Relaxed structures: YTaO4

The crystal structure of YTaO4 was changed from P-4m2 to C2/c or P2/c. The composition was held, and the atoms and the lattice relaxed within each structure's symmetry.

YTaO4 (P-4m2), unstable to distortion according to a learned potential, relaxed in vdW-DF (SIESTA):
{"group": "P-4m2", "cell": {"a": 3.624, "c": 5.522}, "sites": [["O", "2g", 0, 0.5, 0.1682], ["O", "2g", 0, 0.5, 0.7245], ["Ta", "1a", 0, 0, 0], ["Y", "1c", 0.5, 0.5, 0.5]]}

YTaO4 (C2/c), relaxed in vdW-DF (SIESTA):
{"group": "C2/c", "cell": {"a": 7.174, "b": 11.228, "c": 5.161, "beta": 131.47}, "sites": [["O", "8f", 0.1591, 0.2089, 0.6603], ["O", "8f", 0.2476, 0.0333, 0.2028], ["Ta", "4e", 0, 0.1064, 0.75], ["Y", "4e", 0, 0.3706, 0.25]]}

YTaO4 (P2/c), relaxed in vdW-DF (SIESTA):
{"group": "P2/c", "cell": {"a": 5.184, "b": 5.616, "c": 5.375, "beta": 96.06}, "sites": [["O", "4g", 0.2505, 0.091, 0.5995], ["O", "4g", 0.271, 0.4299, 0.0007], ["Ta", "2f", 0.5, 0.3067, 0.75], ["Y", "2e", 0, 0.2317, 0.25]]}
